Relaxed structures: YSc5GaN7

Biaxial strain was applied to YSc5GaN7 in the (001) plane. Positive strain is tensile. Indices refer to the conventional cell of the ordered crystal (Cm). The atoms and the rest of the lattice relaxed, so that the only stress is the imposed one.

YSc5GaN7 (Cm), +0.8% biaxial strain in the (001) plane, relaxed in PBEsol (VASP):
{"group": "Cm", "cell": {"a": 10.632, "b": 3.204, "c": 9.59, "beta": 96.69}, "sites": [["Ga", "2a", 0.2089, 0.5, 0.8743], ["N", "2a", 0.0744, 0, 0.7972], ["N", "2a", 0.1395, 0.5, 0.0695], ["N", "2a", 0.215, 0, 0.3478], ["N", "2a", 0.3015, 0.5, 0.6387], ["N", "2a", 0.3502, 0, 0.9265], ["N", "2a", 0.427, 0.5, 0.2088], ["N", "2a", 0.4978, 0, 0.4928], ["Sc", "2a", 0.0716, 0.5, 0.282], ["Sc", "2a", 0.2834, 0, 0.1415], ["Sc", "2a", 0.3597, 0.5, 0.4242], ["Sc", "2a", 0.4286, 0, 0.7186], ["Sc", "2a", 0.495, 0.5, 0.001], ["Y", "2a", 0.1475, 0, 0.5773]]}

YSc5GaN7 (Cm), +1.6% biaxial strain in the (001) plane, relaxed in PBEsol (VASP):
{"group": "Cm", "cell": {"a": 10.717, "b": 3.229, "c": 9.534, "beta": 96.55}, "sites": [["Ga", "2a", 0.2096, 0.5, 0.8725], ["N", "2a", 0.0732, 0, 0.7966], ["N", "2a", 0.1403, 0.5, 0.0691], ["N", "2a", 0.2149, 0, 0.348], ["N", "2a", 0.2997, 0.5, 0.6409], ["N", "2a", 0.3513, 0, 0.927], ["N", "2a", 0.4273, 0.5, 0.2095], ["N", "2a", 0.497, 0, 0.4939], ["Sc", "2a", 0.0719, 0.5, 0.2816], ["Sc", "2a", 0.2836, 0, 0.1406], ["Sc", "2a", 0.3598, 0.5, 0.4243], ["Sc", "2a", 0.4285, 0, 0.7181], ["Sc", "2a", 0.4953, 0.5, 0.0006], ["Y", "2a", 0.1473, 0, 0.5774]]}

YSc5GaN7 (Cm), +2.4% biaxial strain in the (001) plane, relaxed in PBEsol (VASP):
{"group": "Cm", "cell": {"a": 10.801, "b": 3.255, "c": 9.471, "beta": 96.27}, "sites": [["Ga", "2a", 0.2112, 0.5, 0.8693], ["N", "2a", 0.0712, 0, 0.7956], ["N", "2a", 0.1417, 0.5, 0.0682], ["N", "2a", 0.2149, 0, 0.3483], ["N", "2a", 0.297, 0.5, 0.6447], ["N", "2a", 0.3532, 0, 0.928], ["N", "2a", 0.4279, 0.5, 0.2104], ["N", "2a", 0.4958, 0, 0.4949], ["Sc", "2a", 0.0722, 0.5, 0.281], ["Sc", "2a", 0.2841, 0, 0.1395], ["Sc", "2a", 0.3597, 0.5, 0.4243], ["Sc", "2a", 0.4283, 0, 0.7183], ["Sc", "2a", 0.4962, 0.5, 0.0001], ["Y", "2a", 0.1467, 0, 0.5774]]}

YSc5GaN7 (Cm), +2.4% biaxial strain in the (001) plane, other dimensions held, relaxed in PBEsol (VASP):
{"group": "Cm", "cell": {"a": 10.801, "b": 3.255, "c": 9.648, "beta": 96.91}, "sites": [["Ga", "2a", 0.2062, 0.5, 0.8774], ["N", "2a", 0.0737, 0, 0.7973], ["N", "2a", 0.1395, 0.5, 0.0698], ["N", "2a", 0.2155, 0, 0.3472], ["N", "2a", 0.3022, 0.5, 0.6363], ["N", "2a", 0.3501, 0, 0.9269], ["N", "2a", 0.4274, 0.5, 0.2086], ["N", "2a", 0.499, 0, 0.4929], ["Sc", "2a", 0.0725, 0.5, 0.2819], ["Sc", "2a", 0.2836, 0, 0.1421], ["Sc", "2a", 0.3609, 0.5, 0.4242], ["Sc", "2a", 0.4277, 0, 0.7172], ["Sc", "2a", 0.4935, 0.5, 0.0009], ["Y", "2a", 0.1483, 0, 0.5774]]}
